Relaxed structures: Ba2CaTeO6

In Ba2CaTeO6 at 3 GPa, every Te atom was replaced by Mo, Re or Os. Each began in the structure of Ba2CaTeO6, and the atoms and the lattice relaxed at 3 GPa within its symmetry.

Ba2CaTeO6 (Fm-3m), at 3 GPa, relaxed in PBEsol:
{"group": "Fm-3m", "cell": {"a": 8.301}, "sites": [["Ba", "8c", 0.25, 0.25, 0.25], ["Ca", "4a", 0, 0, 0], ["O", "24e", 0, 0, 0.268], ["Te", "4b", 0, 0, 0.5]]}

Ba2CaMoO6 (Fm-3m), at 3 GPa, relaxed in PBEsol:
{"group": "Fm-3m", "cell": {"a": 8.272}, "sites": [["Ba", "8c", 0.25, 0.25, 0.25], ["Ca", "4a", 0, 0, 0], ["Mo", "4b", 0, 0, 0.5], ["O", "24e", 0, 0, 0.2693]]}

Ba2CaReO6 (Fm-3m), at 3 GPa, relaxed in PBEsol:
{"group": "Fm-3m", "cell": {"a": 8.251}, "sites": [["Ba", "8c", 0.25, 0.25, 0.25], ["Ca", "4a", 0, 0, 0], ["O", "24e", 0, 0, 0.2694], ["Re", "4b", 0, 0, 0.5]]}

Ba2CaOsO6 (Fm-3m), at 3 GPa, spin-polarized, relaxed in PBEsol:
{"group": "Fm-3m", "cell": {"a": 8.24}, "sites": [["Ba", "8c", 0.25, 0.25, 0.25], ["Ca", "4a", 0, 0, 0], ["O", "24e", 0, 0, 0.2687], ["Os", "4b", 0, 0, 0.5]]}
